RuCoNiSi6 (P3m1)

The starting structure is that of NiSi2 (Fm-3m), with 1/3 of the Ni replaced by Ru and 1/3 of the Ni replaced by Co in one ordered arrangement.

Method
Structure relaxed by PBE in a DFT program. Relaxed separately: the machine-learned potential PET-OMat-S.

Computing times, on virtual CPUs of a shared Intel Xeon (Granite Rapids) server
Method | k-points | One run
PBE | 9×9×3 | 78 s on 1 CPU
r2SCAN | 9×9×3 | 3.1 min on 1 CPU
PET-OMat-S | n/a | under 1 s on 1 CPU
One run is the wall time to compute the 9-atom cell from scratch, at fixed geometry with those k-points, plus any analysis of its bands, orbitals and charges, which differs between methods.

A machine-learned potential finds that this structure, once disturbed, distorts and gains at least 12 meV per atom. The density of states is a broadened average over interpolated bands, and can be 20% or more from the value at the Fermi level itself. The properties listed below are for a state with no moment on Co or Ni.

Structure
data_RuCoNiSi6
_symmetry_space_group_name_H-M 'P3m1'
_symmetry_Int_Tables_number 156
_cell_length_a 3.86
_cell_length_b 3.86
_cell_length_c 9.606
_cell_angle_alpha 90
_cell_angle_beta 90
_cell_angle_gamma 120
loop_
_atom_site_label
_atom_site_fract_x
_atom_site_fract_y
_atom_site_fract_z
Si1 0.6667 0.3333 0.0868
Si2 0 0 0.2557
Si3 0.3333 0.6667 0.4074
Si4 0.6667 0.3333 0.5633
Si5 0 0 0.7608
Si6 0.3333 0.6667 0.9246
Co1 0.6667 0.3333 0.3242
Ni1 0 0 0.0081
Ru1 0.3333 0.6667 0.6692

Stability
At 0 K, PET-OMat-S finds it unstable, with imaginary vibration in a supercell of 36 atoms (down to 115i cm⁻¹).

Properties
Formation energy (eV/atom): PBE gives −0.377, PET-OMat-S gives −0.371
Volume per atom (Å³): PBE gives 13.77, PET-OMat-S gives 13.79
Bulk modulus (GPa): PET-OMat-S gives 151
Density of states at E_F (states/eV per atom): PBE gives 0.37

It has no band gap in PBE.